Relaxed structures from a DFT study of Ta on Y's site in YOF (R-3m)

They can include metastable forms and reference structures, such as a clean host or a free molecule. Learned potentials proposed many of the starting structures, and made any amorphous part.

A periodic cell (F22O22TaY21, charge -1, atomic moments summing to 0.9 μB), relaxed in r2SCAN:
66
Lattice="7.5924 -6.5752 0 -7.5924 -2.1917 6.2998 -1.8981 -7.6711 -6.2998" pbc="T T T"
F 0.038 -8.808 -5.64
Y 1.901 -9.874 -4.582
Y 3.823 -13.219 -4.531
Y -1.941 -9.8 -4.48
O -1.808 -7.579 -4.194
O 3.806 -10.988 -4.039
O 0.016 -10.933 -3.96
O 1.898 -7.64 -4.002
O 5.706 -9.804 -2.369
O 0.013 -13.181 -2.29
O -5.739 -9.893 -2.282
O 1.953 -9.855 -2.344
O -0.257 -6.758 -2.256
O -3.657 -6.497 -2.183
O -1.767 -9.845 -2.115
Ta -2.076 -7.813 -2.055
Y -3.779 -10.908 -1.778
Y -5.603 -7.703 -1.774
Y 5.702 -7.645 -1.762
Y 0.079 -10.985 -1.709
Y 3.837 -10.904 -1.736
Y 1.861 -7.695 -1.732
Y -0.035 -4.4 -1.723
F 1.81 -5.526 -0.81
F -5.648 -12.054 -0.708
F 1.938 -12.056 -0.724
F -1.906 -12.041 -0.719
F -7.56 -8.778 -0.676
F -3.761 -8.757 -0.714
F 3.79 -8.757 -0.699
F -0.018 -2.221 -0.7
F 0.281 -8.929 -0.575
F -1.875 -5.16 -0.598
F -1.833 -7.648 0.386
F -1.852 -14.183 0.633
F 5.683 -7.686 0.633
F 3.717 -4.387 0.636
F 0.013 -11.08 0.721
F -3.795 -10.948 0.69
F -5.656 -7.654 0.652
F 1.971 -7.597 0.705
F -3.856 -4.355 0.714
F 0.096 -4.359 0.718
Y -1.894 -12.066 1.701
Y -3.775 -8.765 1.707
Y -7.547 -8.75 1.682
Y 0.022 -8.75 1.687
Y -5.672 -5.467 1.743
Y -1.879 -5.499 1.678
Y 3.851 -8.732 1.767
Y 1.888 -5.453 1.752
O -1.878 -9.813 2.233
O 1.887 -9.848 2.285
O -7.565 -6.627 2.339
O -3.761 -6.594 2.257
O -0.011 -6.59 2.269
O 3.776 -6.516 2.293
O -1.884 -3.358 2.268
O -3.786 -8.769 3.991
O -0.003 -8.757 4.017
O -5.675 -5.481 3.998
O -1.889 -5.491 3.993
Y -3.773 -6.572 4.549
Y 0.001 -6.568 4.561
Y -5.715 -3.296 4.565
F -1.903 -7.659 5.643

A periodic cell (F22O22TaY21, charge -2), relaxed in r2SCAN:
66
Lattice="7.5924 -6.5752 0 -7.5924 -2.1917 6.2998 -1.8981 -7.6711 -6.2998" pbc="T T T"
F 0.148 -8.922 -5.756
Y -1.914 -9.895 -4.592
Y 1.896 -9.878 -4.578
Y 3.942 -13.224 -4.418
O -1.631 -7.808 -4.352
O -0.032 -10.955 -3.955
O 3.744 -10.976 -3.996
O 1.904 -7.649 -4.022
O -0.014 -13.136 -2.255
O -5.741 -9.885 -2.307
O 1.896 -9.851 -2.34
O 5.685 -9.823 -2.259
O -1.87 -9.611 -2.299
O -0.126 -6.726 -2.308
Ta -2.093 -7.511 -2.209
Y -3.787 -10.891 -1.767
O -3.852 -6.562 -1.83
Y 3.802 -10.961 -1.727
Y -0.014 -10.887 -1.715
Y -5.698 -7.696 -1.716
Y 1.858 -7.693 -1.742
Y 5.68 -7.644 -1.711
Y -0.057 -4.444 -1.748
F -5.567 -12.055 -0.761
F -1.933 -11.937 -0.784
F 1.802 -5.525 -0.769
F -7.589 -8.79 -0.67
F 3.748 -8.775 -0.685
F -1.839 -5.486 -0.68
F -0.025 -2.212 -0.693
F 1.801 -11.922 -0.634
F -3.895 -8.891 -0.616
F 0.237 -8.885 -0.549
F -1.85 -14.135 0.625
F 3.651 -4.342 0.627
F -3.774 -11.01 0.743
F 5.654 -7.712 0.662
F -5.701 -7.612 0.675
F 1.969 -7.598 0.723
F -3.767 -4.382 0.695
F 0.023 -4.398 0.683
F -0.097 -11.015 0.753
F -1.905 -7.699 0.75
Y -3.775 -8.768 1.724
Y -0.029 -8.768 1.72
Y -7.563 -8.714 1.713
Y -5.69 -5.454 1.738
Y -1.898 -5.527 1.712
Y -1.927 -12.101 1.797
Y 3.817 -8.718 1.754
Y 1.916 -5.468 1.771
O -1.914 -9.867 2.33
O 1.886 -9.851 2.26
O -3.813 -6.573 2.3
O 0.019 -6.582 2.293
O -7.551 -6.549 2.333
O 3.788 -6.528 2.331
O -1.897 -3.332 2.299
O -3.803 -8.761 4.027
O -0.005 -8.762 4.021
O -5.691 -5.476 4.03
O -1.88 -5.509 3.979
Y -3.788 -6.568 4.578
Y -0.008 -6.563 4.567
Y -5.709 -3.306 4.557
F -1.889 -7.659 5.655

A periodic cell (F22O22TaY21, charge -4), relaxed in r2SCAN:
66
Lattice="7.5924 -6.5752 0 -7.5924 -2.1917 6.2998 -1.8981 -7.6711 -6.2998" pbc="T T T"
F 0.153 -8.912 -5.755
Y -1.938 -9.908 -4.606
Y 1.904 -9.865 -4.586
Y 3.946 -13.243 -4.404
O -1.627 -7.819 -4.349
O 1.908 -14.19 -3.97
O 3.734 -11.004 -3.994
O -0.025 -10.934 -3.959
O 1.893 -7.648 -4.025
O -0.017 -13.138 -2.268
O -5.734 -9.866 -2.326
O 1.901 -9.863 -2.345
O 5.689 -9.813 -2.291
O -1.85 -9.629 -2.294
O -0.16 -6.731 -2.304
Ta -2.093 -7.542 -2.196
O 3.668 -6.628 -2.226
Y -3.784 -10.864 -1.772
O -3.836 -6.561 -1.805
Y -0.013 -10.915 -1.715
Y 3.83 -10.947 -1.717
Y -5.705 -7.69 -1.715
Y 1.823 -7.71 -1.731
Y -0.051 -4.41 -1.741
F -5.589 -12.048 -0.783
F -1.917 -11.908 -0.758
F 1.756 -5.526 -0.77
F 1.806 -11.93 -0.662
F -7.568 -8.797 -0.673
F 3.76 -8.799 -0.699
F -0.02 -2.228 -0.685
F -3.913 -8.887 -0.595
F -1.833 -5.378 -0.639
F 0.242 -8.919 -0.512
F -1.914 -7.682 0.527
F -1.847 -14.165 0.591
F 5.652 -7.705 0.634
F 3.649 -4.321 0.578
F -0.081 -11.055 0.74
F -3.809 -11.046 0.724
F -5.728 -7.598 0.658
F 2.028 -7.582 0.683
F -3.802 -4.366 0.684
F 0.052 -4.372 0.696
Y -7.55 -8.728 1.695
Y 3.813 -8.73 1.73
Y -5.732 -5.42 1.727
Y 1.952 -5.444 1.743
Y -1.934 -12.142 1.764
Y -3.687 -8.697 1.779
Y -0.137 -8.718 1.776
Y -1.893 -5.632 1.759
O -1.93 -9.992 2.237
O 1.881 -9.828 2.247
O -3.908 -6.505 2.232
O 0.124 -6.538 2.212
O -7.565 -6.582 2.334
O -1.906 -3.325 2.278
O -5.697 -5.491 4.01
O -1.854 -5.355 4.024
O 0.098 -8.839 4.061
Y -1.919 -9.726 4.497
Y -3.674 -6.618 4.487
Y -0.101 -6.638 4.478
Y -5.664 -3.342 4.546
F -1.892 -7.653 5.725

A periodic cell (F22O22TaY21, charge -4), relaxed in r2SCAN:
66
Lattice="7.5924 -6.5752 0 -7.5924 -2.1917 6.2998 -1.8981 -7.6711 -6.2998" pbc="T T T"
F 0.143 -8.86 -5.736
Y -1.952 -9.896 -4.599
Y 1.896 -9.852 -4.589
Y 3.924 -13.226 -4.38
O -1.663 -7.805 -4.321
O 3.737 -10.959 -4.011
O -0.036 -10.932 -3.983
O 1.888 -7.649 -4.01
O -0.033 -13.121 -2.268
O -5.735 -9.86 -2.289
O 1.884 -9.866 -2.344
O 5.694 -9.817 -2.267
O -1.842 -9.632 -2.298
O -0.165 -6.741 -2.302
Ta -2.125 -7.532 -2.166
O 3.654 -6.62 -2.214
O -3.909 -6.51 -1.883
Y -3.779 -10.84 -1.757
Y -0.027 -10.907 -1.719
Y 3.815 -10.926 -1.722
Y -5.732 -7.674 -1.716
Y 1.806 -7.71 -1.721
Y -0.066 -4.432 -1.738
F -5.608 -12.055 -0.757
F -1.92 -11.898 -0.725
F -7.592 -8.772 -0.67
F -3.801 -8.777 -0.673
F 3.742 -8.789 -0.689
F -1.87 -5.488 -0.693
F 1.739 -5.529 -0.735
F -0.01 -2.222 -0.667
F 1.778 -11.926 -0.631
F 0.228 -8.921 -0.504
F -1.864 -14.164 0.609
F -1.897 -7.686 0.591
F 5.641 -7.702 0.644
F 3.663 -4.334 0.598
F -3.832 -10.964 0.696
F -5.704 -7.633 0.658
F 1.999 -7.599 0.702
F -3.782 -4.37 0.675
F -0.016 -4.385 0.687
F -0.085 -11.033 0.774
Y -7.564 -8.743 1.703
Y 3.807 -8.728 1.747
Y -5.736 -5.425 1.738
Y 1.938 -5.445 1.74
Y -1.928 -12.133 1.77
Y -3.693 -8.692 1.794
Y -0.138 -8.72 1.793
Y -1.897 -5.624 1.777
O -3.91 -6.498 2.242
O 0.115 -6.535 2.23
O -1.943 -9.991 2.262
O 1.893 -9.838 2.267
O -7.567 -6.592 2.331
O 3.78 -6.529 2.329
O -1.916 -3.314 2.294
O -5.71 -5.502 4.024
O -1.858 -5.338 4.04
O 0.095 -8.842 4.07
Y -1.927 -9.719 4.515
Y -3.674 -6.614 4.5
Y -0.11 -6.636 4.492
Y -5.671 -3.349 4.559
F -1.897 -7.652 5.739

A periodic cell (F44O44TaY43, charge +2), relaxed in r2SCAN:
132
Lattice="-1.8981 -1.0959 12.5995 -11.3886 2.1917 -6.2998 3.7962 -10.9587 -6.2998" pbc="T T T"
O -7.593 -8.765 -10.244
O -7.593 -4.342 -8.625
O -5.953 -7.827 -8.491
Ta -7.594 -8.766 -8.232
Y -3.747 -8.821 -8
Y -5.72 -5.421 -8.002
F -3.893 -6.635 -7.094
F -1.894 -9.876 -6.993
F -7.59 -6.414 -6.972
F -9.476 -3.269 -7.001
F -7.581 -8.764 -6.118
F -1.938 -5.52 -5.659
F 0.016 -8.785 -5.63
F -3.737 -8.742 -5.603
F -5.649 -5.457 -5.608
F -9.524 -5.44 -5.608
F -7.628 -2.153 -5.589
F -9.518 1.117 -5.61
Y 1.88 -9.847 -4.652
Y -5.656 -9.877 -4.607
Y -1.879 -9.864 -4.553
Y -3.794 -6.581 -4.578
Y 0 -6.582 -4.571
Y -7.582 -6.536 -4.603
Y -5.682 -3.28 -4.56
Y -7.591 0 -4.563
Y -9.489 -3.276 -4.547
O -5.735 -7.697 -4.079
O -1.872 -7.674 -4.006
O 1.9 -7.731 -3.974
O -7.589 -4.375 -4.019
O -3.787 -4.389 -4.005
O -5.687 -1.096 -4.016
O -9.551 -1.061 -3.947
O -5.684 -9.86 -2.317
O -1.896 -9.878 -2.287
O -7.577 -6.571 -2.31
O -3.8 -6.595 -2.327
O 0.02 -6.569 -2.291
O -9.462 -3.287 -2.275
O -5.68 -3.294 -2.29
O -1.885 -3.287 -2.303
O -7.55 -0.028 -2.316
O -3.778 0.002 -2.299
O 2.158 -10.004 -2.196
O -11.377 0.3 -2.189
Y -9.466 -7.672 -1.785
Y -5.687 -7.675 -1.772
Y -0.003 -4.383 -1.763
Y -1.891 -1.101 -1.766
Y -1.887 -7.674 -1.744
Y 1.925 -7.605 -1.707
Y -7.572 -4.397 -1.733
Y -3.784 -4.393 -1.741
Y -9.416 -1.109 -1.693
Y -5.655 -1.112 -1.738
F 0.098 -8.817 -0.786
F -7.588 -8.771 -0.697
F -3.79 -8.76 -0.687
F -9.488 -5.504 -0.691
F -5.666 -5.484 -0.679
F -1.902 -5.487 -0.695
F -7.561 -2.188 -0.672
F -3.767 -2.195 -0.684
F 0.01 -2.187 -0.683
F -9.332 1.01 -0.663
F -0.026 -10.932 0.689
F -9.479 -7.708 0.681
F -5.711 -7.684 0.669
F -1.846 -7.688 0.661
F -7.595 -4.43 0.701
F -3.759 -4.365 0.72
F 0.004 -4.371 0.673
F -9.486 -1.145 0.69
F -5.635 -1.084 0.714
F -1.865 -1.081 0.69
Y -7.561 -8.753 1.652
Y -3.791 -8.77 1.73
Y 0.013 -8.766 1.715
Y -9.484 -5.478 1.727
Y -5.685 -5.486 1.736
Y -1.889 -5.485 1.739
Y -11.388 -2.187 1.711
Y -7.583 -2.2 1.737
Y -3.789 -2.196 1.735
Y 0.006 -2.221 1.654
O 1.959 -9.888 2.218
O -11.383 0.061 2.216
O -1.899 -9.857 2.28
O -5.749 -9.827 2.346
O -7.589 -6.646 2.344
O -3.791 -6.59 2.277
O 0.004 -6.559 2.3
O -9.489 -3.29 2.28
O -5.692 -3.299 2.279
O -1.827 -3.26 2.349
O -7.58 -0.001 2.272
O -3.722 0.036 2.348
O -3.788 -8.785 4.01
O 0.033 -8.778 3.968
O -5.704 -5.476 4.012
O -1.914 -5.487 4.012
O -11.401 -2.16 3.963
O -7.597 -2.182 4.006
O -3.829 -2.211 3.983
Y -1.882 -9.86 4.54
Y -9.501 -3.252 4.548
Y -11.382 0.02 4.512
Y -3.801 -6.594 4.555
Y 0.009 -6.579 4.555
Y -5.715 -3.294 4.56
Y -1.959 -3.307 4.598
Y -7.601 0.009 4.561
Y -3.832 -0.048 4.599
F 0.002 -4.289 5.514
F 0.017 -10.956 5.615
F -1.873 -7.685 5.603
F -7.63 -4.382 5.608
F -3.793 -4.381 5.602
F -2.022 -1.173 5.619
F -9.516 -1.079 5.609
F -5.693 -1.094 5.615
F 0.016 -6.563 6.971
F -5.703 -3.301 6.968
F -1.892 -3.331 6.988
F -7.631 0.01 7
Y -3.805 -4.398 8.024
Y -5.701 -1.096 8.028
Y -1.924 -1.113 7.99
O -1.906 -5.501 8.565
O -3.798 -2.199 8.561
O -1.9 -1.097 10.281

A periodic cell (F44O44TaY43, atomic moments summing to 1.6 μB), relaxed in r2SCAN:
132
Lattice="-1.8981 -1.0959 12.5995 -11.3886 2.1917 -6.2998 3.7962 -10.9587 -6.2998" pbc="T T T"
O -7.591 -8.766 -10.3
O -5.766 -7.712 -8.555
O -7.593 -4.372 -8.592
Ta -7.594 -8.77 -8.089
Y -3.814 -8.776 -8.027
Y -5.715 -5.491 -8.028
F -1.896 -9.865 -6.983
F -7.593 -6.565 -6.998
F -3.815 -6.585 -7.002
F -9.486 -3.283 -6.986
F -7.591 -8.763 -5.742
F -3.79 -8.765 -5.614
F 0.007 -8.769 -5.612
F -9.495 -5.473 -5.614
F -5.692 -5.476 -5.614
F -1.904 -5.486 -5.619
F -7.6 -2.179 -5.608
F -9.494 1.103 -5.611
Y -5.693 -9.86 -4.588
Y -1.889 -9.862 -4.561
Y 1.915 -9.87 -4.552
Y -7.592 -6.576 -4.587
Y -3.799 -6.577 -4.569
Y 0.003 -6.58 -4.561
Y -9.493 -3.28 -4.56
Y -5.695 -3.285 -4.565
Y -7.596 0.006 -4.559
O -5.707 -7.677 -4.023
O -1.897 -7.67 -4.009
O 1.9 -7.685 -3.998
O -7.595 -4.381 -4.014
O -3.796 -4.385 -4.009
O -9.503 -1.084 -3.994
O -5.695 -1.093 -4.008
O -5.691 -9.86 -2.299
O -1.889 -9.865 -2.29
O 1.971 -9.9 -2.257
O -7.591 -6.573 -2.298
O -3.799 -6.58 -2.298
O 0.006 -6.577 -2.289
O -9.489 -3.28 -2.289
O -5.692 -3.289 -2.291
O -1.895 -3.288 -2.293
O -7.583 -0.002 -2.288
O -3.791 0 -2.292
O -11.386 0.08 -2.257
Y -9.484 -7.673 -1.742
Y -5.698 -7.673 -1.739
Y -1.893 -7.673 -1.736
Y 1.918 -7.681 -1.729
Y -7.593 -4.383 -1.737
Y -3.794 -4.385 -1.735
Y 0.004 -4.383 -1.735
Y -9.489 -1.073 -1.728
Y -5.686 -1.098 -1.733
Y -1.891 -1.094 -1.739
F -7.593 -8.766 -0.681
F -3.795 -8.765 -0.685
F 0.018 -8.777 -0.703
F -9.488 -5.481 -0.685
F -5.691 -5.479 -0.684
F -1.897 -5.481 -0.686
F -7.587 -2.188 -0.682
F -3.788 -2.193 -0.682
F 0.005 -2.185 -0.682
F -9.487 1.094 -0.699
F 0 -10.958 0.681
F -9.487 -7.675 0.687
F -5.696 -7.672 0.688
F -1.89 -7.673 0.683
F -7.591 -4.392 0.691
F -3.787 -4.381 0.693
F 0.001 -4.377 0.687
F -9.487 -1.098 0.684
F -5.68 -1.094 0.694
F -1.89 -1.092 0.69
Y -3.8 -8.765 1.741
Y 0.003 -8.767 1.73
Y -9.489 -5.482 1.738
Y -5.694 -5.484 1.741
Y -1.893 -5.475 1.74
Y -11.387 -2.187 1.728
Y -7.589 -2.192 1.735
Y -3.789 -2.191 1.741
Y 0.002 -2.174 1.749
Y -7.605 -8.773 1.751
O -5.708 -9.852 2.308
O -1.898 -9.86 2.29
O 1.911 -9.869 2.275
O -7.592 -6.591 2.306
O -3.791 -6.574 2.292
O 0.001 -6.574 2.292
O -9.491 -3.285 2.288
O -5.691 -3.291 2.292
O -1.882 -3.279 2.307
O -11.387 0.017 2.273
O -7.588 0.003 2.286
O -3.777 0.007 2.305
O -3.799 -8.769 4.013
O 0.008 -8.769 4.001
O -5.699 -5.485 4.013
O -1.896 -5.474 4.012
O -11.389 -2.18 4
O -7.592 -2.189 4.008
O -3.801 -2.197 4.012
Y -1.896 -9.862 4.566
Y -3.796 -6.575 4.566
Y 0.003 -6.572 4.564
Y -9.492 -3.279 4.563
Y -5.699 -3.293 4.567
Y -1.895 -3.267 4.571
Y -11.386 0.011 4.558
Y -7.589 0.005 4.562
Y -3.775 -0.01 4.569
F 0.008 -10.96 5.617
F -1.893 -7.673 5.613
F -7.602 -4.383 5.616
F -3.796 -4.382 5.615
F 0.002 -4.366 5.599
F -9.492 -1.088 5.615
F -5.692 -1.094 5.616
F -1.892 -1.093 5.595
F 0.002 -6.575 6.985
F -5.697 -3.289 6.986
F -1.898 -3.288 6.982
F -7.6 0.007 6.992
Y -3.797 -4.385 8.033
Y -5.695 -1.095 8.033
Y -1.895 -1.093 8.012
O -1.897 -5.481 8.587
O -3.794 -2.191 8.584
O -1.895 -1.094 10.299

A periodic cell (F44O44TaY43, charge -2), relaxed in r2SCAN:
132
Lattice="-1.8981 -1.0959 12.5995 -11.3886 2.1917 -6.2998 3.7962 -10.9587 -6.2998" pbc="T T T"
O -7.364 -8.889 -10.624
O -5.83 -7.814 -8.603
O -7.585 -4.349 -8.567
Ta -7.814 -8.61 -8.498
Y -5.767 -5.545 -8.06
Y -3.847 -8.785 -8.033
F -1.94 -9.878 -6.999
F -7.56 -6.606 -6.987
F -3.877 -6.6 -7.035
F -9.49 -3.266 -6.974
F -9.345 1.01 -5.733
F -3.759 -8.7 -5.581
F -0.067 -8.736 -5.632
F -9.492 -5.47 -5.609
F -5.698 -5.471 -5.607
F -1.953 -5.486 -5.628
F -7.603 -2.178 -5.605
F -7.593 -8.768 -5.527
Y -5.711 -9.852 -4.597
Y -1.893 -9.845 -4.561
Y -7.609 -6.599 -4.593
Y -3.806 -6.569 -4.554
Y -0.012 -6.587 -4.553
Y -9.496 -3.278 -4.558
Y -5.705 -3.288 -4.572
Y -7.597 0.009 -4.588
Y 2.018 -9.926 -4.412
O -5.696 -7.657 -4.001
O -1.908 -7.647 -3.977
O 1.855 -7.62 -4.007
O -7.604 -4.382 -4.014
O -3.803 -4.365 -4.002
O -9.505 -1.094 -4.008
O -5.679 -1.098 -4.025
O -5.697 -9.854 -2.297
O -1.926 -9.847 -2.288
O -7.607 -6.575 -2.295
O -3.814 -6.558 -2.284
O -0.019 -6.552 -2.272
O -9.499 -3.271 -2.289
O -5.712 -3.284 -2.296
O -1.904 -3.275 -2.29
O -7.579 -0.005 -2.349
O -3.801 0.012 -2.286
O -11.336 0.222 -2.3
O 1.81 -9.813 -1.894
Y -9.514 -7.667 -1.724
Y -5.703 -7.665 -1.74
Y -1.903 -7.663 -1.719
Y 1.912 -7.656 -1.731
Y -7.612 -4.382 -1.742
Y -3.806 -4.369 -1.729
Y -0.009 -4.383 -1.741
Y -5.7 -1.091 -1.745
Y -1.892 -1.071 -1.729
Y -9.499 -1.029 -1.746
F -7.589 -8.761 -0.697
F -3.809 -8.761 -0.681
F -9.502 -5.452 -0.695
F -5.703 -5.463 -0.688
F -1.919 -5.468 -0.681
F -7.6 -2.162 -0.703
F -3.816 -2.194 -0.706
F -0.001 -2.186 -0.704
F -0.115 -8.694 -0.617
F -9.269 0.972 -0.577
F -9.478 -7.618 0.649
F -1.935 -1.126 0.65
F -0.02 -10.949 0.696
F -5.678 -7.645 0.671
F -1.959 -7.639 0.731
F -7.596 -4.371 0.669
F -3.794 -4.373 0.687
F -0.014 -4.399 0.667
F -9.515 -1.164 0.71
F -5.692 -1.098 0.675
Y -0.017 -8.759 1.734
Y -7.584 -8.723 1.711
Y -5.692 -5.452 1.746
Y -11.386 -2.197 1.734
Y -7.594 -2.196 1.721
Y -0.026 -2.207 1.709
Y -3.805 -8.759 1.762
Y -9.508 -5.528 1.765
Y -1.916 -5.475 1.756
Y -3.77 -2.14 1.763
O -1.909 -9.856 2.306
O -5.695 -9.847 2.299
O 1.865 -9.847 2.3
O -3.816 -6.562 2.318
O -0.006 -6.566 2.294
O -7.558 -6.539 2.293
O -9.493 -3.308 2.296
O -5.691 -3.281 2.283
O -1.903 -3.314 2.302
O -11.386 -0.014 2.285
O -7.602 -0.001 2.272
O -3.846 0.02 2.304
O -3.806 -8.757 4.035
O -0.02 -8.745 4.023
O -5.712 -5.481 4.027
O -1.907 -5.461 4.021
O -11.394 -2.195 4.001
O -7.579 -2.195 3.981
O -3.838 -2.22 4.027
Y -1.883 -3.185 4.544
Y -7.595 0.006 4.542
Y -1.904 -9.851 4.601
Y -3.81 -6.556 4.578
Y -0.013 -6.549 4.569
Y -9.482 -3.283 4.554
Y -5.71 -3.304 4.564
Y -11.385 0.004 4.555
Y -3.807 -0.019 4.568
F -0.01 -4.292 5.548
F 0.007 -10.959 5.606
F -1.908 -7.639 5.627
F -7.606 -4.38 5.627
F -3.788 -4.375 5.627
F -9.417 -1.131 5.556
F -5.721 -1.094 5.628
F -1.909 -1.129 5.638
F -0.005 -6.526 6.96
F -5.692 -3.289 6.982
F -1.895 -3.299 6.998
F -7.602 0.018 6.993
Y -3.796 -4.369 8.032
Y -5.693 -1.085 8.037
Y -1.874 -1.077 8.004
O -1.914 -5.479 8.584
O -3.797 -2.18 8.586
O -1.888 -1.087 10.295

A periodic cell (F44O44TaY43, charge -4), relaxed in r2SCAN:
132
Lattice="-1.8981 -1.0959 12.5995 -11.3886 2.1917 -6.2998 3.7962 -10.9587 -6.2998" pbc="T T T"
O -7.357 -8.915 -10.59
O -5.842 -7.834 -8.56
O -7.589 -4.344 -8.586
Ta -7.813 -8.662 -8.458
Y -3.84 -8.8 -8.018
Y -5.775 -5.541 -8.043
F -3.862 -6.593 -7.067
F -1.925 -9.91 -7.018
F -9.475 -3.257 -6.979
F -7.558 -6.479 -6.932
F -7.593 -8.76 -5.805
F -9.345 0.998 -5.756
F -1.928 -5.494 -5.65
F -3.687 -8.681 -5.625
F -0.088 -8.729 -5.643
F -9.543 -5.439 -5.617
F -5.635 -5.438 -5.623
F -7.598 -2.194 -5.608
Y -1.903 -9.853 -4.562
Y -5.812 -9.797 -4.552
Y -3.767 -6.549 -4.56
Y -9.481 -3.305 -4.557
Y -5.706 -3.312 -4.58
Y -7.599 0.001 -4.609
Y -7.605 -6.722 -4.54
Y -0.004 -6.603 -4.542
Y 2.035 -9.944 -4.4
O -5.591 -7.611 -4.083
O -1.886 -7.655 -3.968
O 1.856 -7.651 -3.998
O -7.598 -4.382 -4.025
O -3.783 -4.353 -4.005
O -9.496 -1.106 -4.014
O -5.678 -1.106 -4.041
O -7.575 -0.015 -2.36
O -5.593 -9.923 -2.26
O -1.908 -9.856 -2.295
O -3.812 -6.563 -2.29
O -0.009 -6.555 -2.263
O -9.5 -3.269 -2.288
O -5.692 -3.286 -2.31
O -1.899 -3.297 -2.289
O -3.807 0.003 -2.301
O -11.317 0.186 -2.282
O -7.601 -6.463 -2.246
O 1.833 -9.821 -1.855
Y -9.412 -7.732 -1.806
Y -5.799 -7.732 -1.824
Y -5.693 -1.098 -1.768
Y -1.921 -7.668 -1.723
Y 1.922 -7.66 -1.711
Y -7.604 -4.358 -1.748
Y -3.806 -4.397 -1.738
Y 0.008 -4.372 -1.744
Y -1.92 -1.101 -1.735
Y -9.488 -1.041 -1.735
F -3.786 -8.767 -0.671
F -1.914 -5.475 -0.678
F -9.511 -5.442 -0.681
F -5.682 -5.444 -0.672
F -7.568 -2.16 -0.711
F -3.826 -2.21 -0.695
F -0.011 -2.219 -0.684
F -7.591 -8.773 -0.62
F -0.13 -8.706 -0.63
F -9.235 0.948 -0.552
F -0.043 -10.957 0.672
F -5.684 -7.653 0.669
F -9.476 -7.638 0.651
F -1.965 -7.629 0.728
F -7.593 -4.377 0.671
F -3.773 -4.379 0.696
F -0.009 -4.424 0.67
F -9.501 -1.227 0.668
F -5.676 -1.104 0.674
F -1.931 -1.143 0.66
Y -3.819 -8.769 1.746
Y -7.589 -8.729 1.736
Y -0.049 -8.748 1.727
Y -5.694 -5.466 1.725
Y -11.387 -2.24 1.72
Y -7.599 -2.185 1.712
Y -0.009 -2.227 1.698
Y -9.51 -5.545 1.75
Y -1.912 -5.48 1.759
Y -3.762 -2.146 1.765
O 1.771 -9.795 2.229
O -11.384 -0.126 2.2
O -7.597 -0.005 2.248
O -5.704 -9.853 2.303
O -1.928 -9.867 2.295
O -3.818 -6.571 2.308
O -0.014 -6.557 2.305
O -7.56 -6.549 2.3
O -9.484 -3.326 2.283
O -5.683 -3.291 2.266
O -1.889 -3.324 2.305
O -3.833 0.019 2.297
O -3.8 -8.77 4.029
O -0.022 -8.758 4.017
O -5.714 -5.484 4.012
O -1.916 -5.473 4.018
O -11.392 -2.198 3.989
O -7.572 -2.215 3.961
O -3.838 -2.233 4.018
Y -9.494 -3.27 4.538
Y -5.711 -3.317 4.546
Y -7.565 -0.019 4.53
Y -11.384 0.109 4.472
Y -1.879 -9.864 4.593
Y -3.813 -6.571 4.564
Y -0.003 -6.581 4.564
Y -1.88 -3.2 4.553
Y -3.787 -0.025 4.572
F -0.017 -4.331 5.539
F -0.018 -10.972 5.629
F -1.905 -7.647 5.616
F -7.613 -4.378 5.604
F -3.806 -4.39 5.608
F -9.385 -1.165 5.572
F -1.917 -1.156 5.624
F -5.714 -1.12 5.621
F -0.017 -6.571 6.962
F -5.699 -3.303 6.959
F -1.912 -3.337 6.966
F -7.599 0.012 6.992
Y -3.785 -4.354 8.029
Y -5.673 -1.097 8.026
Y -1.774 -1.02 8.051
O -1.924 -5.499 8.582
O -3.807 -2.196 8.572
O -1.993 -1.161 10.336
